Crystal record: Ni3GeSi2 (Pm)

The starting structure is that of NiSi (Pmmn), with 1/3 of the Si replaced by Ge in one ordered arrangement.

Structure relaxed by r2SCAN in the program VASP. Relaxed separately: PBEsol (VASP) and the machine-learned potential SevenNet-0.

Computing times, on virtual CPUs of a shared Intel Xeon server
Method | k-points | One run
r2SCAN (VASP) | 6×10×4 | not given
r2SCAN (GPAW) | 6×10×4 | 13 min on 8 CPUs
PBEsol (VASP) | 6×10×4 | not given
TPSS (VASP) | 6×10×4 | not given
SevenNet-0 | n/a | under 1 s on 1 CPU
One run is the wall time to compute the 12-atom cell from scratch, at fixed geometry with those k-points, plus any analysis of its bands, orbitals and charges, which differs between methods.

The properties listed below are for a state with no moment on Ni. The density of states is a broadened average over interpolated bands, and can be 20% or more from the value at the Fermi level itself. The k-mesh alone can make changes of about 3% in the density of states, so its trend here is hardly resolved.

data_Ni3GeSi2
_symmetry_space_group_name_H-M 'Pm'
_symmetry_Int_Tables_number 6
_cell_length_a 5.707
_cell_length_b 3.134
_cell_length_c 7.988
_cell_angle_alpha 90
_cell_angle_beta 91.47
_cell_angle_gamma 90
loop_
_atom_site_label
_atom_site_fract_x
_atom_site_fract_y
_atom_site_fract_z
Si1 0.895 0 0.0561
Si2 0.222 0 0.383
Si3 0.5585 0 0.7223
Si4 0.2699 0.5 0.1152
Ni1 0.5529 0 0.2102
Ni2 0.939 0.5 0.2767
Ni3 0.8997 0 0.5494
Ni4 0.2744 0.5 0.6154
Ni5 0.2381 0 0.8953
Ni6 0.6037 0.5 0.9496
Ge1 0.6049 0.5 0.4448
Ge2 0.942 0.5 0.7821

Property | r2SCAN | PBEsol | SevenNet-0
Formation energy (eV/atom) | −0.312 | −0.443 | −0.367
Volume per atom (Å³) | 11.90 | 11.83 | 12.27
Bulk modulus (GPa) | n/a | n/a | 177
Density of states within 0.4 eV of E_F (states/eV per atom) | 0.29 | 0.31 | n/a

It has no band gap in r2SCAN, and the states at the Fermi level are mainly Ni d.

At 0 K, SevenNet-0 finds no imaginary vibration in a supercell of 24 atoms.